Relaxed structures: BaSrScTiO6

In BaSrScTiO6, every Sr atom was replaced by Ca or Pb. Each began in the structure of BaSrScTiO6, and the atoms and the lattice relaxed within its symmetry.

BaSrScTiO6 (F-43m), relaxed in PBEsol (our DFT code):
{"group": "F-43m", "cell": {"a": 8.044}, "sites": [["Ba", "4d", 0.25, 0.25, 0.75], ["O", "24f", 0, 0, 0.2577], ["Sc", "4a", 0, 0, 0], ["Sr", "4c", 0.25, 0.25, 0.25], ["Ti", "4b", 0, 0, 0.5]]}

BaSrScTiO6 (F-43m), relaxed in PBEsol+U (VASP):
{"group": "F-43m", "cell": {"a": 8.081}, "sites": [["Ba", "4d", 0.25, 0.25, 0.75], ["O", "24f", 0, 0, 0.2567], ["Sc", "4a", 0, 0, 0], ["Sr", "4c", 0.25, 0.25, 0.25], ["Ti", "4b", 0, 0, 0.5]]}

BaSrScTiO6 (F-43m), relaxed in MS-B86bl (VASP):
{"group": "F-43m", "cell": {"a": 8.173}, "sites": [["Ba", "4c", 0.25, 0.25, 0.25], ["O", "24f", 0, 0, 0.2583], ["Sc", "4a", 0, 0, 0], ["Sr", "4d", 0.25, 0.25, 0.75], ["Ti", "4b", 0, 0, 0.5]]}

BaSrScTiO6 (F-43m), relaxed in HSE06 (our DFT code):
{"group": "F-43m", "cell": {"a": 8.073}, "sites": [["Ba", "4d", 0.25, 0.25, 0.75], ["O", "24f", 0, 0, 0.2584], ["Sc", "4a", 0, 0, 0], ["Sr", "4c", 0.25, 0.25, 0.25], ["Ti", "4b", 0, 0, 0.5]]}

BaCaScTiO6 (F-43m), unstable to distortion according to a learned potential, relaxed in PBEsol (our DFT code):
{"group": "F-43m", "cell": {"a": 8.002}, "sites": [["Ba", "4d", 0.25, 0.25, 0.75], ["Ca", "4c", 0.25, 0.25, 0.25], ["O", "24f", 0, 0, 0.2575], ["Sc", "4a", 0, 0, 0], ["Ti", "4b", 0, 0, 0.5]]}

BaCaScTiO6 (F-43m), unstable to distortion according to a learned potential, relaxed in PBEsol+U (VASP):
{"group": "F-43m", "cell": {"a": 8.037}, "sites": [["Ba", "4c", 0.25, 0.25, 0.25], ["Ca", "4d", 0.25, 0.25, 0.75], ["O", "24f", 0, 0, 0.2565], ["Sc", "4a", 0, 0, 0], ["Ti", "4b", 0, 0, 0.5]]}

BaCaScTiO6 (F-43m), unstable to distortion according to a learned potential, relaxed in MS-B86bl (VASP):
{"group": "F-43m", "cell": {"a": 8.126}, "sites": [["Ba", "4d", 0.25, 0.25, 0.75], ["Ca", "4c", 0.25, 0.25, 0.25], ["O", "24f", 0, 0, 0.2581], ["Sc", "4a", 0, 0, 0], ["Ti", "4b", 0, 0, 0.5]]}

BaCaScTiO6 (F-43m), unstable to distortion according to a learned potential, relaxed in HSE06 (our DFT code):
{"group": "F-43m", "cell": {"a": 8.027}, "sites": [["Ba", "4c", 0.25, 0.25, 0.25], ["Ca", "4d", 0.25, 0.25, 0.75], ["O", "24f", 0, 0, 0.2581], ["Sc", "4a", 0, 0, 0], ["Ti", "4b", 0, 0, 0.5]]}

BaPbScTiO6 (F-43m), spin-polarized, unstable to distortion according to a learned potential, relaxed in PBEsol (our DFT code):
{"group": "F-43m", "cell": {"a": 8.059}, "sites": [["Ba", "4c", 0.25, 0.25, 0.25], ["O", "24f", 0, 0, 0.2579], ["Pb", "4d", 0.25, 0.25, 0.75], ["Sc", "4a", 0, 0, 0], ["Ti", "4b", 0, 0, 0.5]]}

BaPbScTiO6 (F-43m), spin-polarized, unstable to distortion according to a learned potential, relaxed in PBEsol+U (VASP) (doubtful):
{"group": "F-43m", "cell": {"a": 8.084}, "sites": [["Ba", "4c", 0.25, 0.25, 0.25], ["O", "24f", 0, 0, 0.2568], ["Pb", "4d", 0.25, 0.25, 0.75], ["Sc", "4a", 0, 0, 0], ["Ti", "4b", 0, 0, 0.5]]}

BaPbScTiO6 (F-43m), spin-polarized, unstable to distortion according to a learned potential, relaxed in MS-B86bl (VASP) (doubtful):
{"group": "F-43m", "cell": {"a": 8.181}, "sites": [["Ba", "4d", 0.25, 0.25, 0.75], ["O", "24f", 0, 0, 0.2585], ["Pb", "4c", 0.25, 0.25, 0.25], ["Sc", "4a", 0, 0, 0], ["Ti", "4b", 0, 0, 0.5]]}

BaPbScTiO6 (F-43m), spin-polarized, unstable to distortion according to a learned potential, relaxed in HSE06 (our DFT code):
{"group": "F-43m", "cell": {"a": 8.09}, "sites": [["Ba", "4d", 0.25, 0.25, 0.75], ["O", "24f", 0, 0, 0.2585], ["Pb", "4c", 0.25, 0.25, 0.25], ["Sc", "4a", 0, 0, 0], ["Ti", "4b", 0, 0, 0.5]]}

BaCaScTiO6 (F-43m), held on the lattice of BaSrScTiO6, relaxed in r2SCAN (our DFT code):
{"group": "F-43m", "cell": {"a": 8.091}, "sites": [["Ba", "4d", 0.25, 0.25, 0.75], ["Ca", "4c", 0.25, 0.25, 0.25], ["O", "24f", 0, 0, 0.258], ["Sc", "4a", 0, 0, 0], ["Ti", "4b", 0, 0, 0.5]]}

BaCaScTiO6 (F-43m), held on the lattice of BaSrScTiO6, relaxed in PBEsol (our DFT code):
{"group": "F-43m", "cell": {"a": 8.044}, "sites": [["Ba", "4c", 0.25, 0.25, 0.25], ["Ca", "4d", 0.25, 0.25, 0.75], ["O", "24f", 0, 0, 0.2577], ["Sc", "4a", 0, 0, 0], ["Ti", "4b", 0, 0, 0.5]]}

BaCaScTiO6 (F-43m), held on the lattice of BaSrScTiO6, relaxed in PBEsol+U (VASP):
{"group": "F-43m", "cell": {"a": 8.081}, "sites": [["Ba", "4c", 0.25, 0.25, 0.25], ["Ca", "4d", 0.25, 0.25, 0.75], ["O", "24f", 0, 0, 0.2567], ["Sc", "4a", 0, 0, 0], ["Ti", "4b", 0, 0, 0.5]]}

BaCaScTiO6 (F-43m), held on the lattice of BaSrScTiO6, relaxed in MS-B86bl (VASP):
{"group": "F-43m", "cell": {"a": 8.174}, "sites": [["Ba", "4d", 0.25, 0.25, 0.75], ["Ca", "4c", 0.25, 0.25, 0.25], ["O", "24f", 0, 0, 0.2583], ["Sc", "4a", 0, 0, 0], ["Ti", "4b", 0, 0, 0.5]]}

BaCaScTiO6 (F-43m), held on the lattice of BaSrScTiO6, relaxed in HSE06 (our DFT code):
{"group": "F-43m", "cell": {"a": 8.073}, "sites": [["Ba", "4d", 0.25, 0.25, 0.75], ["Ca", "4c", 0.25, 0.25, 0.25], ["O", "24f", 0, 0, 0.2583], ["Sc", "4a", 0, 0, 0], ["Ti", "4b", 0, 0, 0.5]]}
